Computed properties of TaNbSe2S2 (Pm)

TaNbSe2S2 was derived from TaS2 (R-3m) by replacing 50% of the S by Se in an ordered pattern, then making a 2 + 2 superlattice of Ta and Nb (100) planes ({0001} on the underlying hexagonal axes).

Method
Structure relaxed by r2SCAN+D3(BJ) in our DFT code. Relaxed separately: the hybrid HSE06+D3(BJ) (our DFT code).

Computing times, on virtual CPUs of a shared AMD EPYC server
Method | k-points | One run
r2SCAN+D3(BJ) (our DFT code) | 9×5×1 | 2.2 min on 2 CPUs
r2SCAN+D3(BJ) (VASP) | 9×5×1 | not given
rMS-RPBEl (VASP) | 9×5×1 | not given
r2SCAN+rVV10 (our DFT code) | 9×5×1 | 3 min on 6 CPUs
HSE06+D3(BJ) (our DFT code) | 9×5×1 | 2.3 min on 8 CPUs
PBEsol+DMFT (w2dynamics) | 10×6×2 | not given
One run is the wall time to compute the 24-atom cell from scratch, at fixed geometry with those k-points, plus any analysis of its bands, orbitals and charges, which differs between methods. DMFT's k-points and times are for primitive cells, which can have fewer atoms, and one run covers its bands and all the iterations of its loop.

The formation energy's elemental references include the S8 molecule. HSE06+D3(BJ) (our DFT code): In tests on layered crystals, this functional made a layer's own lattice about 1% too small, and put the layers about 3% too close. HSE06+D3(BJ) tends to make a metal's bands too wide and its moments too large, so a GGA is often nearer to measurement. The density of states is a broadened average over interpolated bands, and can be 20% or more from the value at the Fermi level itself. A review of the runs doubts the density of states, volume per atom and formation energy from HSE06+D3(BJ) (our DFT code), as this method may have relaxed the cell to another structure than the given one.

Structure
The crystal is monoclinic (Pm). Its primitive cell in extended XYZ format, in Å:
24
Lattice="3.4276 0 0 0 5.9165 0.0774 0 2.5165 24.7866" pbc="T T T"
S 0 6.349 7.916
S 1.714 7.511 20.326
S 0 3.766 4.612
S 1.714 5.122 16.99
S 1.714 4.827 1.617
S 0 6.176 14.015
S 0 2.362 10.834
S 1.714 3.529 23.222
Se 1.714 3.395 7.669
Se 0 4.561 20.084
Se 1.714 0.835 4.744
Se 0 2.187 17.115
Se 0 1.838 1.416
Se 1.714 3.191 13.815
Se 1.714 5.324 11.073
Se 0 6.49 23.463
Nb 0 5.727 3.151
Nb 1.714 2.863 3.081
Nb 1.714 1.403 9.332
Nb 0 4.356 9.376
Ta 1.714 7.083 15.534
Ta 0 4.213 15.467
Ta 0 2.567 21.733
Ta 1.714 5.521 21.78

Properties
Formation energy (eV/atom): r2SCAN+D3(BJ) gives −1.093, HSE06+D3(BJ) gives −1.077
Volume per atom (Å³): r2SCAN+D3(BJ) gives 20.92, HSE06+D3(BJ) gives 18.97
Density of states within 0.4 eV of E_F (states/eV per atom): r2SCAN+D3(BJ) gives 0.48, HSE06+D3(BJ) gives 0.38

It has no band gap in r2SCAN+D3(BJ), and the states at the Fermi level are mainly Nb d and Ta d. It has none in HSE06+D3(BJ) either. Dynamical mean-field theory (PBEsol+DMFT in w2dynamics; U = 3 eV and J = 0.48 eV on Nb d; a static U of 3 eV on S p and 3 eV on Se p) describes the paramagnet at 600 K. Such results depend on U and J, and some true Mott insulators stay metals. The paramagnet is a Fermi liquid. It has a mass enhancement of 1.1 and no large unscreened d moment.